Relaxed structures: SeO2

In SeO2, every Se atom was replaced by S or Te. Each began in the structure of SeO2, and the atoms and the lattice relaxed within its symmetry.

SeO2 (Pmc21), relaxed in r2SCAN+D3(BJ):
{"group": "Pmc2_1", "cell": {"a": 5.088, "b": 4.509, "c": 14.78}, "sites": [["O", "2a", 0, 0.1082, 0.7332], ["O", "2a", 0, 0.3304, 0.9754], ["O", "2b", 0.5, 0.0259, 0.0874], ["O", "2b", 0.5, 0.4526, 0.8406], ["O", "4c", 0.249, 0.4376, 0.1703], ["O", "4c", 0.2501, 0.1303, 0.4207], ["Se", "2a", 0, 0.0203, 0.5003], ["Se", "2a", 0, 0.4623, 0.7524], ["Se", "2b", 0.5, 0.1623, 0.1893], ["Se", "2b", 0.5, 0.4054, 0.4417]]}

SeO2 (Pmc21), relaxed in rVV10:
{"group": "Pmc2_1", "cell": {"a": 5.202, "b": 4.584, "c": 14.685}, "sites": [["O", "2a", 0, 0.0936, 0.7329], ["O", "2a", 0, 0.3211, 0.9741], ["O", "2b", 0.5, 0.0289, 0.0866], ["O", "2b", 0.5, 0.433, 0.8404], ["O", "4c", 0.2485, 0.4474, 0.169], ["O", "4c", 0.2496, 0.1454, 0.4199], ["Se", "2a", 0, 0.029, 0.5019], ["Se", "2a", 0, 0.4481, 0.7542], ["Se", "2b", 0.5, 0.1712, 0.1906], ["Se", "2b", 0.5, 0.4213, 0.4438]]}

SeO2 (Pmc21), relaxed in HSE06+D3(BJ):
{"group": "Pmc2_1", "cell": {"a": 5.036, "b": 4.481, "c": 14.884}, "sites": [["O", "2a", 0, 0.1106, 0.7332], ["O", "2a", 0, 0.3381, 0.9764], ["O", "2b", 0.5, 0.0275, 0.0873], ["O", "2b", 0.5, 0.4661, 0.84], ["O", "4c", 0.2492, 0.4355, 0.1712], ["O", "4c", 0.2501, 0.1217, 0.4215], ["Se", "2a", 0, 0.014, 0.4998], ["Se", "2a", 0, 0.4656, 0.7515], ["Se", "2b", 0.5, 0.1607, 0.1884], ["Se", "2b", 0.5, 0.396, 0.4404]]}

SO2 (Pmc21), unstable to distortion according to a learned potential, relaxed in r2SCAN+D3(BJ) (doubtful: two programs disagree under rVV10):
{"group": "Pmc2_1", "cell": {"a": 4.803, "b": 4.548, "c": 14.779}, "sites": [["O", "2a", 0, 0.1447, 0.7391], ["O", "2a", 0, 0.2734, 0.9823], ["O", "2b", 0.5, 0.0426, 0.1012], ["O", "2b", 0.5, 0.4446, 0.8563], ["O", "4c", 0.2497, 0.1394, 0.4175], ["O", "4c", 0.2498, 0.4535, 0.1669], ["S", "2a", 0, 0.0429, 0.49], ["S", "2a", 0, 0.462, 0.7413], ["S", "2b", 0.5, 0.206, 0.185], ["S", "2b", 0.5, 0.3836, 0.4386]]}

SO2 (Pmc21), unstable to distortion according to a learned potential, relaxed in rVV10 (doubtful: two programs disagree under rVV10):
{"group": "Pmc2_1", "cell": {"a": 4.91, "b": 4.578, "c": 14.816}, "sites": [["O", "2a", 0, 0.1324, 0.7402], ["O", "2a", 0, 0.2802, 0.9823], ["O", "2b", 0.5, 0.0475, 0.0998], ["O", "2b", 0.5, 0.4426, 0.8555], ["O", "4c", 0.2495, 0.1376, 0.4169], ["O", "4c", 0.2496, 0.4624, 0.1664], ["S", "2a", 0, 0.0379, 0.4912], ["S", "2a", 0, 0.4519, 0.7429], ["S", "2b", 0.5, 0.21, 0.1849], ["S", "2b", 0.5, 0.3857, 0.4389]]}

SO2 (Pmc21), unstable to distortion according to a learned potential, relaxed in HSE06+D3(BJ):
{"group": "Pmc2_1", "cell": {"a": 4.756, "b": 4.568, "c": 15.107}, "sites": [["O", "2a", 0, 0.1563, 0.7394], ["O", "2a", 0, 0.2758, 0.9835], ["O", "2b", 0.5, 0.0435, 0.1025], ["O", "2b", 0.5, 0.4617, 0.8566], ["O", "4c", 0.2497, 0.1291, 0.418], ["O", "4c", 0.2498, 0.4491, 0.1676], ["S", "2a", 0, 0.0378, 0.4885], ["S", "2a", 0, 0.4704, 0.7396], ["S", "2b", 0.5, 0.205, 0.1841], ["S", "2b", 0.5, 0.3703, 0.437]]}

TeO2 (Pmc21), unstable to distortion according to a learned potential, relaxed in r2SCAN+D3(BJ):
{"group": "Pmc2_1", "cell": {"a": 5.329, "b": 4.405, "c": 15.706}, "sites": [["O", "2a", 0, 0.0929, 0.7312], ["O", "2a", 0, 0.4611, 0.9787], ["O", "2b", 0.5, 0.0169, 0.0753], ["O", "2b", 0.5, 0.4479, 0.3265], ["O", "4c", 0.25, 0.416, 0.1734], ["O", "4c", 0.2506, 0.0288, 0.4224], ["Te", "2a", 0, 0.0574, 0.0088], ["Te", "2a", 0, 0.4975, 0.76], ["Te", "2b", 0.5, 0.1001, 0.1902], ["Te", "2b", 0.5, 0.3439, 0.4402]]}
